Monoclinic Cd3Al2P4 from first principles

This crystal was built from Ca3Al2P4 (C2/c) by replacing Ca by Cd.

We optimised the atoms and lattice with plane-wave r2SCAN in VASP, keeping the symmetry. We then ran the hybrid HSE06 (VASP) on the result. For comparison we relaxed it with PBEsol (VASP).

Computing times, on virtual CPUs of a shared Intel Xeon server
Method | k-points | One run
r2SCAN (VASP) | 3×3×3 | 3.4 min on 2 CPUs
PBEsol (VASP) | 3×3×3 | 3.6 min on 1 CPU
r2SCAN+rVV10 (VASP) | 3×3×3 | 6.8 min on 4 CPUs
rMS-RPBEl (VASP) | 3×3×3 | 2.6 min on 4 CPUs
r2SCAN0 (VASP) | 2×2×2 | 2.9 min on 16 CPUs
HSE06 (VASP) | 2×2×2 | 3.4 min on 16 CPUs
One run is the wall time to compute the 18-atom cell from scratch, at fixed geometry with those k-points, plus any analysis of its bands, orbitals and charges, which differs between methods.

The cell's proportions changed by 34% as it relaxed. The formation energy's elemental references include orthorhombic P.

The crystal is monoclinic (C2/c). Its primitive cell in extended XYZ format, in Å:
18
Lattice="5.4653 -5.5529 0.2988 5.4653 5.5529 0.2988 0.265 0 6.5379" pbc="T T T"
Al 2.402 1.306 4.18
Al 8.794 -1.306 2.956
Al 8.926 1.306 6.225
Al 2.269 -1.306 0.911
P 6.761 -2.245 3.682
P 4.435 2.245 3.453
P 4.567 -2.245 6.722
P 6.628 2.245 0.413
P 2.198 0.844 6.53
P 8.998 -0.844 0.606
P 9.13 0.844 3.875
P 2.065 -0.844 3.261
Cd 5.531 -3.883 1.933
Cd 5.664 3.883 5.202
Cd 7.043 -1.653 6.264
Cd 4.152 1.653 0.872
Cd 4.285 -1.653 4.141
Cd 6.911 1.653 2.995

Method | Band gap (eV) | Formation energy (eV/atom) | Volume per atom (Å³) | Bulk modulus (GPa)
r2SCAN | 1.43 | −0.295 | 22.00 | 51
HSE06 | 1.83 | n/a | n/a | n/a
PBEsol | 1.09 | −0.176 | 21.52 | 45

In r2SCAN the gap is direct; the valence edge is mainly P p. r2SCAN0 typically makes a semiconductor's gap 0.7 eV too wide. The hybrid r2SCAN0 in the program VASP disagrees on the band gap, giving 2.64 eV.

At 0 K, PBEsol finds no imaginary vibration at the zone centre.